Relaxed structures: Sc4Al3N7

Biaxial strain was applied to Sc4Al3N7 in the (0001) plane. Positive strain is tensile. Indices refer to the conventional cell of the ordered crystal (R-3m). On the cubic axes of the simpler crystal in which Al and Sc aren't told apart, (0001) is of the type {111}. The atoms and the rest of the lattice relaxed, so that the only stress is the imposed one.

Sc4Al3N7 (R-3m), relaxed in r2SCAN (VASP):
{"group": "R-3m", "cell": {"a": 3.062, "c": 52.144}, "sites": [["Al", "3a", 0, 0, 0], ["Al", "6c", 0, 0, 0.4275], ["N", "3b", 0, 0, 0.5], ["N", "6c", 0, 0, 0.0726], ["N", "6c", 0, 0, 0.2176], ["N", "6c", 0, 0, 0.3549], ["Sc", "6c", 0, 0, 0.1412], ["Sc", "6c", 0, 0, 0.2862]]}

Sc4Al3N7 (R-3m), relaxed in PBEsol (VASP):
{"group": "R-3m", "cell": {"a": 3.053, "c": 51.853}, "sites": [["Al", "3a", 0, 0, 0], ["Al", "6c", 0, 0, 0.4276], ["N", "3b", 0, 0, 0.5], ["N", "6c", 0, 0, 0.0725], ["N", "6c", 0, 0, 0.2174], ["N", "6c", 0, 0, 0.3551], ["Sc", "6c", 0, 0, 0.1413], ["Sc", "6c", 0, 0, 0.2862]]}

Sc4Al3N7 (R-3m), -1.5% biaxial strain in the (0001) plane, relaxed in r2SCAN (VASP):
{"group": "R-3m", "cell": {"a": 3.016, "c": 52.42}, "sites": [["Al", "3a", 0, 0, 0], ["Al", "6c", 0, 0, 0.4275], ["N", "3b", 0, 0, 0.5], ["N", "6c", 0, 0, 0.0726], ["N", "6c", 0, 0, 0.2177], ["N", "6c", 0, 0, 0.3549], ["Sc", "6c", 0, 0, 0.1412], ["Sc", "6c", 0, 0, 0.2863]]}

Sc4Al3N7 (R-3m), -1.5% biaxial strain in the (0001) plane, relaxed in PBEsol (VASP):
{"group": "R-3m", "cell": {"a": 3.007, "c": 52.155}, "sites": [["Al", "3a", 0, 0, 0], ["Al", "6c", 0, 0, 0.4276], ["N", "3b", 0, 0, 0.5], ["N", "6c", 0, 0, 0.0725], ["N", "6c", 0, 0, 0.2174], ["N", "6c", 0, 0, 0.355], ["Sc", "6c", 0, 0, 0.1413], ["Sc", "6c", 0, 0, 0.2862]]}

Sc4Al3N7 (R-3m), -3% biaxial strain in the (0001) plane, relaxed in r2SCAN (VASP):
{"group": "R-3m", "cell": {"a": 2.97, "c": 52.701}, "sites": [["Al", "3b", 0, 0, 0.5], ["Al", "6c", 0, 0, 0.0725], ["N", "3a", 0, 0, 0], ["N", "6c", 0, 0, 0.1452], ["N", "6c", 0, 0, 0.2823], ["N", "6c", 0, 0, 0.4273], ["Sc", "6c", 0, 0, 0.2137], ["Sc", "6c", 0, 0, 0.3588]]}

Sc4Al3N7 (R-3m), -3% biaxial strain in the (0001) plane, relaxed in PBEsol (VASP):
{"group": "R-3m", "cell": {"a": 2.961, "c": 52.463}, "sites": [["Al", "3a", 0, 0, 0], ["Al", "6c", 0, 0, 0.4276], ["N", "3b", 0, 0, 0.5], ["N", "6c", 0, 0, 0.0726], ["N", "6c", 0, 0, 0.2175], ["N", "6c", 0, 0, 0.3549], ["Sc", "6c", 0, 0, 0.1412], ["Sc", "6c", 0, 0, 0.2862]]}

Sc4Al3N7 (R-3m), -4.5% biaxial strain in the (0001) plane, relaxed in r2SCAN (VASP):
{"group": "R-3m", "cell": {"a": 2.924, "c": 52.988}, "sites": [["Al", "3a", 0, 0, 0], ["Al", "6c", 0, 0, 0.4275], ["N", "3b", 0, 0, 0.5], ["N", "6c", 0, 0, 0.0727], ["N", "6c", 0, 0, 0.2178], ["N", "6c", 0, 0, 0.3547], ["Sc", "6c", 0, 0, 0.1411], ["Sc", "6c", 0, 0, 0.2863]]}

Sc4Al3N7 (R-3m), -4.5% biaxial strain in the (0001) plane, relaxed in PBEsol (VASP):
{"group": "R-3m", "cell": {"a": 2.915, "c": 52.778}, "sites": [["Al", "3b", 0, 0, 0.5], ["Al", "6c", 0, 0, 0.0725], ["N", "3a", 0, 0, 0], ["N", "6c", 0, 0, 0.1451], ["N", "6c", 0, 0, 0.2824], ["N", "6c", 0, 0, 0.4274], ["Sc", "6c", 0, 0, 0.2138], ["Sc", "6c", 0, 0, 0.3588]]}

Sc4Al3N7 (R-3m), -4.5% biaxial strain in the (0001) plane, other dimensions held, relaxed in r2SCAN (VASP):
{"group": "R-3m", "cell": {"a": 2.924, "c": 52.145}, "sites": [["Al", "3b", 0, 0, 0.5], ["Al", "6c", 0, 0, 0.0725], ["N", "3a", 0, 0, 0], ["N", "6c", 0, 0, 0.1453], ["N", "6c", 0, 0, 0.2821], ["N", "6c", 0, 0, 0.4273], ["Sc", "6c", 0, 0, 0.2137], ["Sc", "6c", 0, 0, 0.3589]]}

Sc4Al3N7 (R-3m), -4.5% biaxial strain in the (0001) plane, other dimensions held, relaxed in PBEsol (VASP):
{"group": "R-3m", "cell": {"a": 2.915, "c": 51.853}, "sites": [["Al", "3b", 0, 0, 0.5], ["Al", "6c", 0, 0, 0.0725], ["N", "3a", 0, 0, 0], ["N", "6c", 0, 0, 0.1451], ["N", "6c", 0, 0, 0.2824], ["N", "6c", 0, 0, 0.4274], ["Sc", "6c", 0, 0, 0.2138], ["Sc", "6c", 0, 0, 0.3588]]}
